Computed properties of LaNi2B2 (C2/c)

LaNi2B2 was modelled from YNi2B2 (C2/c) by replacing Y by La.

Our DFT code relaxed the cell in r2SCAN, with our DFT code's soft PAW datasets, plane waves to 500 eV, Gaussian smearing of 0.1 eV. A copy was also relaxed with PBEsol (our DFT code).

Computing times, on virtual CPUs of a shared AMD EPYC server
Method | k-points | One run
r2SCAN (our DFT code) | 7×7×6 | 77 s on 1 CPU
PBEsol (our DFT code) | 7×7×6 | 46 s on 1 CPU
OFR2 (VASP) | 7×7×6 | not given
r2SCAN+rVV10 (our DFT code) | 7×7×6 | 53 s on 1 CPU
HSE06 (our DFT code) | 7×7×6 | 74 s on 6 CPUs
One run is the wall time to compute the 10-atom cell from scratch, at fixed geometry with those k-points, plus any analysis of its bands, orbitals and charges, which differs between methods.

The properties listed below are for a state with no moment on Ni. The resistivity is only the part that phonons cause in a perfect, ordered crystal, by the Boltzmann equation with harmonic phonons and no thermal expansion. In tests, half of 74 compounds measured 1.1 to 2 times r2SCAN's value, or 1.2 to 2.1 times PBEsol's, in part from their defects. A quarter measured more, carbides often several times as much, and a few about a third less than was computed. The mean over directions is the inverse of the mean conductivity, and is near a polycrystal's value.

Formation energy (eV/atom): r2SCAN gives −0.477, PBEsol gives −0.479
Volume per atom (Å³): r2SCAN gives 13.12, PBEsol gives 12.81
Resistivity from phonons at 300 K (mean over directions), in μΩ cm: r2SCAN gives 56.3, PBEsol gives 56.3
Bulk modulus (GPa): PBEsol gives 159

It has no band gap in r2SCAN. It has none in HSE06 either. The machine-learned potential MACE-MPA-0 disagrees on the bulk modulus, giving 116 GPa. LDA in the program GPAW has no result, as it didn't converge within the allowed steps.

At 0 K, r2SCAN finds no imaginary vibration in a supercell of 80 atoms.

The crystal is monoclinic (C2/c). Its primitive cell in POSCAR format:
LaNi2B2
1.0
4.3216 -2.8182 0.0625
4.3216 2.8182 0.0625
-4.1404 0 5.326
B Ni La
4 4 2
Direct
0.8501 0.5017 0.5296
0.1499 0.4983 0.4704
0.4983 0.1499 0.9704
0.5017 0.8501 0.0296
0.7144 0.5244 0.1968
0.2856 0.4756 0.8032
0.4756 0.2856 0.3032
0.5244 0.7144 0.6968
0.8742 0.1258 0.75
0.1258 0.8742 0.25